Relaxed structures: Sr3RhN3

Films of Sr3RhN3 with (0001) faces were cut to different thicknesses. Each has the bulk's composition, and bare surfaces. Indices refer to the conventional cell of the ordered crystal (P63/m). The in-plane lattice was held at the bulk's, and all atoms relaxed.

The (0001) surface of Sr3RhN3 (P63/m), 5.3 Å film, relaxed in r2SCAN:
14
Lattice="7.6526 0 0 -3.8263 6.6274 0 0 0 15.6283" pbc="T T F"
Sr 5.29 0.553 6.473
Sr 1.66 1.769 6.473
Sr 4.529 4.305 6.473
N -0.785 2.724 6.611
N 1.86 4.586 6.611
N -1.075 5.945 6.611
Rh 0 4.418 6.765
Rh 3.826 2.209 8.864
N 4.901 0.682 9.017
N 1.966 2.042 9.017
N 4.611 3.904 9.017
Sr -0.703 2.322 9.156
Sr 2.167 4.858 9.156
Sr -1.464 6.075 9.156

The (0001) surface of Sr3RhN3 (P63/m), 5.3 Å film, relaxed in PBEsol:
14
Lattice="7.5909 0 0 -3.7954 6.5739 0 0 0 15.6283" pbc="T T F"
Sr 5.255 0.55 6.487
Sr 1.644 1.748 6.487
Sr 4.487 4.276 6.487
N -0.797 2.708 6.624
N 1.849 4.529 6.624
N -1.052 5.91 6.624
Rh 0 4.383 6.783
Rh 3.795 2.191 8.845
N 4.847 0.664 9.004
N 1.947 2.044 9.004
N 4.593 3.866 9.004
Sr -0.692 2.298 9.142
Sr 2.151 4.826 9.142
Sr -1.46 6.024 9.142

The (0001) surface of Sr3RhN3 (P63/m), 5.3 Å film, relaxed in r2SCAN+SOC:
14
Lattice="7.653 0 0 -3.8265 6.6277 0 0 0 15.6283" pbc="T T F"
Sr 5.29 0.552 6.473
Sr 1.66 1.77 6.473
Sr 4.53 4.305 6.473
N -0.785 2.724 6.611
N 1.86 4.586 6.611
N -1.075 5.946 6.611
Rh 0 4.418 6.764
Rh 3.827 2.209 8.864
N 4.902 0.682 9.017
N 1.966 2.042 9.017
N 4.612 3.904 9.017
Sr -0.703 2.322 9.155
Sr 2.167 4.858 9.155
Sr -1.464 6.075 9.155

The (0001) surface of Sr3RhN3 (P63/m), 7.9 Å film, relaxed in r2SCAN:
21
Lattice="7.6526 0 0 -3.8263 6.6274 0 0 0 18.2566" pbc="T T F"
N -0.839 2.756 6.53
N 1.858 4.523 6.53
N -1.02 5.975 6.53
Sr 5.306 0.563 6.552
Sr 1.661 1.75 6.552
Sr 4.512 4.314 6.552
Rh 0 4.418 6.569
N 4.981 0.692 9.128
N 1.935 1.968 9.128
Rh 3.826 2.209 9.128
Sr -0.699 2.434 9.128
N 4.563 3.967 9.128
Sr 2.068 4.805 9.128
Sr -1.369 6.016 9.128
Sr 5.306 0.563 11.704
Sr 1.661 1.75 11.704
N -0.839 2.756 11.726
Sr 4.512 4.314 11.704
Rh 0 4.418 11.687
N 1.858 4.523 11.726
N -1.02 5.975 11.726

The (0001) surface of Sr3RhN3 (P63/m), 7.9 Å film, relaxed in PBEsol:
21
Lattice="7.5909 0 0 -3.7954 6.5739 0 0 0 18.2566" pbc="T T F"
Sr 5.263 0.564 6.57
Sr 1.653 1.734 6.57
N -0.834 2.731 6.558
Sr 4.47 4.276 6.57
Rh 0 4.383 6.607
N 1.847 4.486 6.558
N -1.013 5.931 6.558
N 4.937 0.679 9.128
N 1.915 1.959 9.128
Rh 3.795 2.191 9.128
Sr -0.69 2.406 9.128
N 4.535 3.936 9.128
Sr 2.056 4.773 9.128
Sr -1.366 5.968 9.128
Rh 0 4.383 11.65
Sr 5.263 0.564 11.687
Sr 1.653 1.734 11.687
N -0.834 2.731 11.699
Sr 4.47 4.276 11.687
N 1.847 4.486 11.699
N -1.013 5.931 11.699

The (0001) surface of Sr3RhN3 (P63/m), 7.9 Å film, relaxed in r2SCAN+SOC:
21
Lattice="7.653 0 0 -3.8265 6.6277 0 0 0 18.2566" pbc="T T F"
N -0.838 2.756 6.53
N 1.859 4.524 6.53
N -1.021 5.976 6.53
Sr 5.306 0.563 6.55
Sr 1.661 1.751 6.55
Sr 4.512 4.314 6.55
Rh 0 4.418 6.571
N 4.981 0.692 9.128
N 1.935 1.968 9.128
Rh 3.827 2.209 9.128
Sr -0.699 2.434 9.128
N 4.563 3.968 9.128
Sr 2.068 4.806 9.128
Sr -1.369 6.016 9.128
Sr 5.306 0.563 11.706
Sr 1.661 1.751 11.706
N -0.838 2.756 11.726
Sr 4.512 4.314 11.706
Rh 0 4.418 11.686
N 1.859 4.524 11.726
N -1.021 5.976 11.726

The (0001) surface of Sr3RhN3 (P63/m), 10.5 Å film, relaxed in r2SCAN:
28
Lattice="7.6526 0 0 -3.8263 6.6274 0 0 0 20.8849" pbc="T T F"
Sr 5.295 0.562 6.501
Sr 1.665 1.76 6.501
N -0.82 2.743 6.534
Sr 4.518 4.305 6.501
N 1.861 4.546 6.534
N -1.041 5.966 6.534
Rh 0 4.418 6.626
Rh 3.826 2.209 9.008
N 4.979 0.705 9.07
N 1.947 1.963 9.07
Sr -0.678 2.42 9.15
N 4.553 3.959 9.07
Sr 2.069 4.83 9.15
Sr -1.391 6.004 9.15
Sr 5.217 0.623 11.735
Sr 1.757 1.798 11.735
Sr 4.504 4.207 11.735
N -0.726 2.668 11.815
N 1.879 4.664 11.815
N -1.153 5.922 11.815
Rh 0 4.418 11.877
Rh 3.826 2.209 14.259
N 4.867 0.661 14.351
N 1.965 2.082 14.351
Sr -0.692 2.323 14.384
N 4.646 3.884 14.351
Sr 2.161 4.867 14.384
Sr -1.469 6.065 14.384

The (0001) surface of Sr3RhN3 (P63/m), 10.5 Å film, relaxed in PBEsol:
28
Lattice="7.5909 0 0 -3.7954 6.5739 0 0 0 20.8849" pbc="T T F"
Sr 5.259 0.561 6.539
Sr 1.652 1.739 6.539
Sr 4.475 4.274 6.539
N -0.828 2.726 6.576
N 1.849 4.494 6.576
N -1.021 5.928 6.576
Rh 0 4.383 6.673
Rh 3.795 2.191 9.025
N 4.926 0.686 9.085
N 1.926 1.965 9.085
N 4.534 3.923 9.085
Sr -0.674 2.395 9.161
Sr 2.058 4.792 9.161
Sr -1.384 5.96 9.161
Sr 5.179 0.614 11.724
Sr 1.738 1.781 11.724
Sr 4.469 4.178 11.724
N -0.739 2.65 11.8
N 1.869 4.609 11.8
N -1.131 5.888 11.8
Rh 0 4.383 11.86
Rh 3.795 2.191 14.212
N 4.816 0.646 14.309
N 1.947 2.08 14.309
Sr -0.68 2.3 14.346
N 4.624 3.848 14.309
Sr 2.144 4.835 14.346
Sr -1.464 6.013 14.346

The (0001) surface of Sr3RhN3 (P63/m), 10.5 Å film, relaxed in r2SCAN+SOC:
28
Lattice="7.653 0 0 -3.8265 6.6277 0 0 0 20.8849" pbc="T T F"
Sr 5.295 0.561 6.5
Sr 1.665 1.761 6.5
N -0.821 2.743 6.534
Sr 4.519 4.305 6.5
N 1.862 4.546 6.534
N -1.041 5.967 6.534
Rh 0 4.418 6.627
Rh 3.827 2.209 9.009
N 4.978 0.704 9.071
N 1.947 1.965 9.071
Sr -0.679 2.42 9.149
N 4.555 3.959 9.071
Sr 2.07 4.83 9.149
Sr -1.391 6.005 9.149
Sr 5.218 0.622 11.736
Sr 1.757 1.798 11.736
Sr 4.505 4.208 11.736
N -0.728 2.668 11.814
N 1.88 4.663 11.814
N -1.152 5.924 11.814
Rh 0 4.418 11.876
Rh 3.827 2.209 14.258
N 4.867 0.661 14.351
N 1.965 2.082 14.351
Sr -0.693 2.323 14.385
N 4.647 3.885 14.351
Sr 2.161 4.866 14.385
Sr -1.469 6.066 14.385

The (0001) surface of Sr3RhN3 (P63/m), 13.1 Å film, relaxed in r2SCAN:
35
Lattice="7.6526 0 0 -3.8263 6.6274 0 0 0 23.5132" pbc="T T F"
Sr 5.295 0.563 6.494
Sr 1.667 1.76 6.494
N -0.824 2.745 6.515
Sr 4.517 4.304 6.494
N 1.861 4.541 6.515
N -1.037 5.968 6.515
Rh 0 4.418 6.595
Rh 3.826 2.209 9.044
N 4.988 0.707 9.075
N 1.945 1.954 9.075
Sr -0.678 2.418 9.126
N 4.546 3.966 9.075
Sr 2.071 4.831 9.126
Sr -1.393 6.005 9.126
Sr 5.223 0.627 11.757
Sr 1.757 1.791 11.757
N -0.747 2.686 11.757
Sr 4.499 4.21 11.757
Rh 0 4.418 11.757
N 1.874 4.638 11.757
N -1.127 5.931 11.757
N 4.988 0.707 14.438
N 1.945 1.954 14.438
Sr -0.678 2.418 14.387
N 4.546 3.966 14.438
Sr 2.071 4.831 14.387
Sr -1.393 6.005 14.387
Rh 3.826 2.209 14.47
Rh 0 4.418 16.918
Sr 5.295 0.563 17.019
Sr 1.667 1.76 17.019
N -0.824 2.745 16.999
Sr 4.517 4.304 17.019
N 1.861 4.541 16.999
N -1.037 5.968 16.999

The (0001) surface of Sr3RhN3 (P63/m), 13.1 Å film, relaxed in PBEsol:
35
Lattice="7.5909 0 0 -3.7954 6.5739 0 0 0 23.5132" pbc="T T F"
Sr 5.259 0.563 6.552
Sr 1.653 1.738 6.552
N -0.83 2.727 6.568
Sr 4.474 4.273 6.552
N 1.849 4.492 6.568
N -1.019 5.929 6.568
Rh 0 4.383 6.651
N 4.933 0.685 9.102
N 1.922 1.959 9.102
Rh 3.795 2.191 9.078
N 4.531 3.93 9.102
Sr -0.674 2.393 9.152
Sr 2.06 4.794 9.152
Sr -1.386 5.961 9.152
Sr 5.18 0.621 11.757
Sr 1.743 1.777 11.757
N -0.756 2.668 11.757
Sr 4.463 4.176 11.757
Rh 0 4.383 11.757
N 1.863 4.585 11.757
N -1.106 5.894 11.757
N 4.933 0.685 14.411
N 1.922 1.959 14.411
Rh 3.795 2.191 14.435
Sr -0.674 2.393 14.362
N 4.531 3.93 14.411
Sr 2.06 4.794 14.362
Sr -1.386 5.961 14.362
N -0.83 2.727 16.945
Rh 0 4.383 16.863
N 1.849 4.492 16.945
N -1.019 5.929 16.945
Sr 5.259 0.563 16.961
Sr 1.653 1.738 16.961
Sr 4.474 4.273 16.961

The (0001) surface of Sr3RhN3 (P63/m), 13.1 Å film, relaxed in r2SCAN+SOC:
35
Lattice="7.653 0 0 -3.8265 6.6277 0 0 0 23.5132" pbc="T T F"
Sr 5.295 0.563 6.494
Sr 1.667 1.76 6.494
N -0.824 2.745 6.513
Sr 4.518 4.304 6.494
N 1.861 4.541 6.513
N -1.037 5.969 6.513
Rh 0 4.418 6.592
Rh 3.827 2.209 9.044
N 4.989 0.707 9.074
N 1.945 1.954 9.074
Sr -0.678 2.419 9.125
N 4.546 3.967 9.074
Sr 2.071 4.832 9.125
Sr -1.393 6.005 9.125
Sr 5.223 0.626 11.757
Sr 1.757 1.791 11.757
N -0.747 2.685 11.757
Sr 4.499 4.21 11.757
Rh 0 4.418 11.757
N 1.874 4.638 11.757
N -1.128 5.932 11.757
N 4.989 0.707 14.439
N 1.945 1.954 14.439
Sr -0.678 2.419 14.388
N 4.546 3.967 14.439
Sr 2.071 4.832 14.388
Sr -1.393 6.005 14.388
Rh 3.827 2.209 14.469
Rh 0 4.418 16.921
Sr 5.295 0.563 17.019
Sr 1.667 1.76 17.019
N -0.824 2.745 17
Sr 4.518 4.304 17.019
N 1.861 4.541 17
N -1.037 5.969 17
